Relaxed structures: MoCu

In MoCu, every Mo atom was replaced by Ti, Ni or Au. Each began in the structure of MoCu, and the atoms and the lattice relaxed within its symmetry.

MoCu (P4/mmm), relaxed in PBEsol (our DFT code):
{"group": "P4/mmm", "cell": {"a": 2.555, "c": 4.085}, "sites": [["Cu", "1a", 0, 0, 0], ["Mo", "1d", 0.5, 0.5, 0.5]]}

MoCu (P4/mmm), relaxed in vdW-DF-cx (VASP):
{"group": "P4/mmm", "cell": {"a": 2.562, "c": 4.101}, "sites": [["Cu", "1a", 0, 0, 0], ["Mo", "1d", 0.5, 0.5, 0.5]]}

TiCu (P4/mmm), relaxed in vdW-DF-cx (VASP):
{"group": "P4/mmm", "cell": {"a": 2.665, "c": 3.875}, "sites": [["Cu", "1a", 0, 0, 0], ["Ti", "1d", 0.5, 0.5, 0.5]]}

NiCu (P4/mmm), relaxed in vdW-DF-cx (VASP):
{"group": "P4/mmm", "cell": {"a": 2.473, "c": 3.563}, "sites": [["Cu", "1a", 0, 0, 0], ["Ni", "1d", 0.5, 0.5, 0.5]]}

AuCu (P4/mmm), relaxed in PBEsol (our DFT code):
{"group": "P4/mmm", "cell": {"a": 2.815, "c": 3.586}, "sites": [["Au", "1d", 0.5, 0.5, 0.5], ["Cu", "1a", 0, 0, 0]]}

AuCu (P4/mmm), relaxed in vdW-DF-cx (VASP):
{"group": "P4/mmm", "cell": {"a": 2.838, "c": 3.568}, "sites": [["Au", "1d", 0.5, 0.5, 0.5], ["Cu", "1a", 0, 0, 0]]}

TiCu (P4/mmm), held on the lattice of MoCu, spin-polarized, relaxed in PBEsol (our DFT code):
{"group": "P4/mmm", "cell": {"a": 2.555, "c": 4.085}, "sites": [["Cu", "1a", 0, 0, 0], ["Ti", "1d", 0.5, 0.5, 0.5]]}

TiCu (P4/mmm), held on the lattice of MoCu, spin-polarized, relaxed in vdW-DF-cx (VASP):
{"group": "P4/mmm", "cell": {"a": 2.561, "c": 4.101}, "sites": [["Cu", "1a", 0, 0, 0], ["Ti", "1d", 0.5, 0.5, 0.5]]}
